LaGaSe2 (Pmc21)

The starting structure is a calculated one from the Alexandria database (agm002066618).

Method
Structure relaxed by HSE06 in our DFT code. Also run on that structure: LMBJ (VASP). Relaxed separately: r2SCAN (our DFT code) and the machine-learned potential PET-OMat-S.

Computing times, on virtual CPUs of a shared AMD EPYC server
Method | k-points | One run
HSE06 (our DFT code) | 4×3×2 | 1.8 min on 1 CPU
r2SCAN (our DFT code) | 7×5×4 | 85 s on 1 CPU
LMBJ (VASP) | 7×5×4 | not given
HISS (our DFT code) | 4×3×2 | 2.3 min on 1 CPU
PET-OMat-S | n/a | under 1 s on 1 CPU
One run is the wall time to compute the 8-atom cell from scratch, at fixed geometry with those k-points, plus any analysis of its bands, orbitals and charges, which differs between methods. Semilocal runs correct the energies, forces and stresses of HSE06 (our DFT code) and HISS (our DFT code) for a coarse k-mesh, and a single run's time leaves them out.

LMBJ is a local form of the modified Becke-Johnson model potential for band gaps. The HSE06 k-mesh is coarse, which can put its gap about 0.05 eV off.

Properties
Property | HSE06 | r2SCAN | PET-OMat-S | LMBJ
Band gap (eV) | 0.96 | 0.86 | n/a | 0.80
Formation energy (eV/atom) | −1.568 | −1.594 | −1.398 | n/a
Volume per atom (Å³) | 24.82 | 25.05 | 25.27 | n/a
Bulk modulus (GPa) | n/a | n/a | 56 | n/a
Harmonic-mean electron mass (m_e) | n/a | 0.581 | n/a | 0.978
Harmonic-mean hole mass (m_e) | n/a | 0.41 | n/a | 0.47

In HSE06 the gap is indirect. LDA in the program VASP disagrees on the band gap, giving 0.37 eV. PBEsol in our DFT code disagrees on the band gap, giving 0.38 eV. SCAN in the program GPAW has no result, as it didn't converge within the allowed steps.

Stability
At 0 K, HSE06 finds no imaginary vibration at the zone centre, though local-orbital PBEsol in the program CP2K finds it unstable, with imaginary vibration at the zone centre (down to 36i cm⁻¹).

Structure
The crystal is orthorhombic (Pmc21). Its primitive cell in extended XYZ format, in Å:
8
Lattice="4.2486 0 0 0 5.8529 0 0 0 7.9839" pbc="T T T"
Ga 2.124 2.711 1.327
Ga 2.124 3.142 5.319
Se 0 2.196 2.863
Se 0 3.657 6.854
Se 2.124 0.693 5.749
Se 2.124 5.16 1.757
La 0 0.753 7.977
La 0 5.1 3.986